Crystal record: CaScCo2Pb2 (P-3m1)

This crystal was derived from CaScCu2Ge2 (P-3m1) by replacing Ge by Pb, then replacing Cu by Co.

Method
We optimised the atoms and lattice with plane-wave r2SCAN, keeping the symmetry. For comparison we relaxed it with the hybrid HSE06, PBEsol and the machine-learned potential PET-OMat-S.

Computing times, on virtual CPUs of a shared AMD EPYC server
Method | k-points | One run
r2SCAN | 10×10×6 | 60 s on 1 CPU
PBEsol | 10×10×6 | 44 s on 1 CPU
r2SCAN+rVV10 | 10×10×6 | 47 s on 1 CPU
HSE06 | 8×8×5 | 35 s on 6 CPUs
PET-OMat-S | n/a | under 1 s on 1 CPU
One run is the wall time to compute the 6-atom cell from scratch, at fixed geometry with those k-points, plus any analysis of its bands, orbitals and charges, which differs between methods.

The properties listed below are for a state with no moment on Co. HSE06 tends to make a metal's bands too wide and its moments too large, so a GGA is often nearer to measurement. The density of states is a broadened average over interpolated bands, and can be 20% or more from the value at the Fermi level itself.

Properties
Formation energy (eV/atom): r2SCAN gives −0.182, HSE06 gives −0.020, PBEsol gives −0.230, PET-OMat-S gives −0.192
Volume per atom (Å³): r2SCAN gives 20.95, HSE06 gives 20.84, PBEsol gives 20.41, PET-OMat-S gives 21.48
Bulk modulus (GPa): HSE06 gives 69, PBEsol gives 69, PET-OMat-S gives 60
Density of states at E_F (states/eV per atom): r2SCAN gives 0.68, HSE06 gives 0.53, PBEsol gives 0.68
Shear modulus (GPa): HSE06 gives 39, PBEsol gives 38, PET-OMat-S gives 32
Debye temperature from elasticity (K): HSE06 gives 261, PBEsol gives 259, PET-OMat-S gives 240

It has no band gap in r2SCAN, and the states at the Fermi level are mainly Co d and Pb p. It has none in HSE06 either.

Stability
At 0 K, r2SCAN finds no imaginary vibration at the zone centre.

Structure
{"space_group": "P-3m1 (No. 164)", "abc_angstrom": [4.398, 4.398, 7.504], "angles": [90, 90, 120], "sites": [["Ca", "1a", 0, 0, 0], ["Sc", "1b", 0, 0, 0.5], ["Co", "2d", 0.3333, 0.6667, 0.3867], ["Pb", "2d", 0.6667, 0.3333, 0.2647]]}